Ga4P3Bi (I-42m)

This crystal was derived from Ga4P3Sb (I-42m; itself made from GaP by substitution) by replacing Sb by Bi.

VASP relaxed the cell in HSE06, with PBE PAW potentials (P, Ga_d, Bi_d), a 450 eV cutoff, Gaussian smearing of 0.02 eV, 25% exact exchange screened at 0.2 1/Å, and energies, forces and stresses corrected to twice the k-points along each axis by r2SCAN's change. A copy was also relaxed with r2SCAN (VASP) and the machine-learned potential PET-OMat-S.

Computing times, on virtual CPUs of a shared AMD EPYC server
Method | k-points | One run
HSE06 (VASP) | 2×2×2 | not given
r2SCAN (VASP) | 6×6×6 | not given
GLLB-SC (GPAW) | 6×6×6 | 72 s on 2 CPUs
HLE17 (VASP) | 6×6×6 | not given
B3LYP (VASP) | 3×3×3 | not given
PET-OMat-S | n/a | under 1 s on 1 CPU
One run is the wall time to compute the 8-atom cell from scratch, at fixed geometry with those k-points, plus any analysis of its bands, orbitals and charges, which differs between methods. Semilocal runs correct the energies, forces and stresses of HSE06 (VASP) and B3LYP (VASP) for a coarse k-mesh, and a single run's time leaves them out.

Spin-orbit coupling is left out of the properties listed below, though the crystal holds Bi. The formation energy's elemental references include orthorhombic P. Optical values are for the mean permittivity over polarisations, from direct transitions, broadened by 0.1 eV or more, and lack excitons, local fields and phonons. They have a k-mesh of their own (10×10×10), which can leave them a few per cent off. For HSE06 they come from its own bands, often on a coarser mesh. The onset of absorption is not the band gap. In tests on known crystals, it was typically 23% too low in PBEsol and 8% too low in r2SCAN, but 9% too high with the hybrid HSE06. In tests on transparent crystals, the index at 589 nm was typically 11% too high in PBEsol and 6% too high in r2SCAN, and 3 or 4% off with the hybrid HSE06. The HSE06 k-mesh is coarse, which can put its gap about 0.1 eV off. A review of the runs doubts the reflectance at 589 nm from HSE06 (VASP), as the k-mesh, or the interpolation on it, may be too coarse.

Property | HSE06 | r2SCAN | PET-OMat-S
Band gap (eV) | 1.29 | 0.88 | n/a
Formation energy (eV/atom) | −0.324 | −0.323 | −0.236
Volume per atom (Å³) | 22.70 | 22.64 | 23.51
Onset of strong absorption (10 per μm), in eV | 2.45 | 2.00 | n/a
Reflectance at 589 nm (%) | 33.9 | 40.3 | n/a

In HSE06 the gap is direct; the valence edge is mainly P p and Bi p; the conduction edge is mainly Ga s and P s. All-electron LDA in the program Elk disagrees on the band gap, giving 0.32 eV. The tight-binding model GFN1-xTB disagrees on the volume per atom, giving 25.72 Å³.

At 0 K, PBEsol in the program VASP finds no imaginary vibration at the zone centre.

The crystal is tetragonal (I-42m). Its primitive cell in POSCAR format:
Ga4P3Bi
1.0
-2.835 2.835 5.6494
2.835 -2.835 5.6494
2.835 2.835 -5.6494
P Ga Bi
3 4 1
Direct
0.75 0.25 0.5
0.25 0.75 0.5
0 0 0
0.9047 0.9047 0.5436
0.3611 0.3611 0.4564
0.0953 0.6389 0
0.6389 0.0953 0
0.5 0.5 0